Relaxed structures: In6PAs5

One point defect at a time was put into In6PAs5: As vacancy (site 3 of 3); P-on-In antisite (next to 3 As and 1 P). The perfect cell has 24 atoms. Its lattice was held, and the atoms relaxed.

In6PAs5 (C222), relaxed in LDA (GPAW):
{"group": "C222", "cell": {"a": 5.981, "b": 17.941, "c": 5.983}, "sites": [["As", "2d", 0, 0, 0.5], ["As", "4g", 0, 0.1663, 0], ["As", "4h", 0, 0.3349, 0.5], ["In", "4k", 0.25, 0.25, 0.7471], ["In", "8l", 0.2457, 0.4185, 0.2445], ["P", "2b", 0, 0.5, 0]]}

A neutral As vacancy (site 3 of 3) in In6PAs5 (C222), 24-atom cell, relaxed in LDA (GPAW):
23
Lattice="5.9814 0 5.9827 -5.9814 0 5.9827 2.9907 -8.9704 0" pbc="T T T"
In 1.495 -4.485 1.519
As 0.01 -6.06 2.973
As 2.981 -2.91 2.973
In 1.497 -7.861 4.216
In 1.494 -1.109 4.216
In -1.439 -4.546 4.557
In 4.43 -4.424 4.557
As 2.884 -6.136 5.801
As 0.107 -2.835 5.801
P 5.989 -8.913 5.974
P -2.999 -0.058 5.974
As -2.882 -6.08 6.165
As 5.872 -2.891 6.165
In 1.495 -4.485 7.33
In 4.463 -7.469 7.393
In -1.472 -1.502 7.393
In -1.392 -7.706 7.716
In 4.383 -1.264 7.716
As 0.041 -5.91 9.034
As 2.95 -3.061 9.034
As 0 0 8.966
In 1.548 -7.448 10.551
In 1.442 -1.523 10.551

A neutral P-on-In antisite (next to 3 As and 1 P) in In6PAs5 (C222), 24-atom cell, relaxed in LDA (GPAW):
24
Lattice="5.9814 0 5.9827 -5.9814 0 5.9827 2.9907 -8.9704 0" pbc="T T T"
In 1.546 -4.538 1.506
As 3.007 -8.888 2.925
As -0.001 -6.009 2.977
As 2.986 -2.966 2.985
In 4.5 -4.521 4.419
In 1.459 -7.485 4.533
In -1.476 -4.515 4.497
In 1.501 -1.436 4.48
As -2.893 -6.126 6.037
As 2.992 -5.957 5.984
As 6.003 -3.038 5.971
As -0.035 -2.931 5.975
P 2.984 -0.032 5.987
P -0.101 -8.828 6.065
P -1.436 -7.528 7.445
In 4.512 -7.505 7.428
In 4.477 -1.496 7.45
In 1.487 -4.435 7.494
In -1.572 -1.411 7.456
As -0.003 -6.091 8.891
As 2.995 -8.964 8.961
As 2.989 -2.951 9.044
In 1.468 -7.543 10.511
In 1.492 -1.42 10.547
